Relaxed structures: CdGeS2

In CdGeS2, every S atom was replaced by Se or Te. Each began in the structure of CdGeS2, and the atoms and the lattice relaxed within its symmetry.

CdGeS2 (I4/mcm), unstable to distortion according to a learned potential, relaxed in rev-vdW-DF2 (Quantum ESPRESSO):
{"group": "I4/mcm", "cell": {"a": 8.4, "c": 5.866}, "sites": [["Cd", "4a", 0, 0, 0.25], ["Ge", "4b", 0, 0.5, 0.25], ["S", "8h", 0.1482, 0.3518, 0]]}

CdGeTe2 (I4/mcm), unstable to distortion according to a learned potential, relaxed in rev-vdW-DF2 (Quantum ESPRESSO):
{"group": "I4/mcm", "cell": {"a": 8.022, "c": 6.966}, "sites": [["Cd", "4a", 0, 0, 0.25], ["Ge", "4b", 0, 0.5, 0.25], ["Te", "8h", 0.188, 0.312, 0.5]]}

CdGeSe2 (I4/mcm), held on the lattice of CdGeS2, relaxed in rev-vdW-DF2 (Quantum ESPRESSO):
{"group": "I4/mcm", "cell": {"a": 8.4, "c": 5.866}, "sites": [["Cd", "4a", 0, 0, 0.25], ["Ge", "4b", 0, 0.5, 0.25], ["Se", "8h", 0.1668, 0.3332, 0]]}
